Tetragonal Ca2ZnNSb from first principles

The starting structure is a calculated one from the Alexandria database (agm001639956).

How was it computed?
Our DFT code relaxed the cell in r2SCAN, with our DFT code's soft PAW datasets, plane waves to 500 eV, Gaussian smearing of 0.1 eV. A copy was also relaxed with the hybrid HSE06 (our DFT code), PBEsol (our DFT code) and the machine-learned potential PET-MAD-S 1.6.

Computing times, on virtual CPUs of a shared Intel Xeon server
Method | k-points | One run
r2SCAN (our DFT code) | 7×7×9 | 46 s on 1 CPU
r2SCAN (VASP) | 7×7×9 | not given
PBEsol (our DFT code) | 7×7×9 | 44 s on 1 CPU
SCAN (VASP) | 7×7×9 | not given
HSE12 (our DFT code) | 6×6×7 | 95 s on 2 CPUs
HSE06 (our DFT code) | 6×6×7 | 92 s on 2 CPUs
PET-MAD-S 1.6 | n/a | under 1 s on 1 CPU
One run is the wall time to compute the 5-atom cell from scratch, at fixed geometry with those k-points, plus any analysis of its bands, orbitals and charges, which differs between methods.

HSE06 tends to make a metal's bands too wide and its moments too large, so a GGA is often nearer to measurement. The density of states is a broadened average over interpolated bands, and can be 20% or more from the value at the Fermi level itself.

Where are the atoms?
The crystal is tetragonal (P4/mmm). Its primitive cell in extended XYZ format, in Å:
5
Lattice="4.9909 0 0 0 4.9909 0 0 0 4.0224" pbc="T T T"
N 0 0 2.011
Ca 0 2.495 2.011
Ca 2.495 0 2.011
Zn 0 0 0
Sb 2.495 2.495 0

What does the calculation predict?
Property | r2SCAN | HSE06 | PBEsol | PET-MAD-S 1.6
Formation energy (eV/atom) | −0.883 | −0.775 | −0.795 | −0.915
Volume per atom (Å³) | 20.04 | 20.13 | 19.49 | 19.98
Bulk modulus (GPa) | n/a | 69 | 70 | 66
Density of states at E_F (states/eV per atom) | 0.09 | 0.06 | 0.10 | n/a
Shear modulus (GPa) | n/a | 50 | 49 | 50
Debye temperature from elasticity (K) | n/a | 397 | 390 | 397
Highest phonon at Γ (cm⁻¹) | 496 | 486 | 510 | 546

It has no band gap in r2SCAN, and the states at the Fermi level are mainly Sb p and Zn s. It has none in HSE12 or HSE06 either.

What is known of its stability?
At 0 K, r2SCAN finds no imaginary vibration at the zone centre.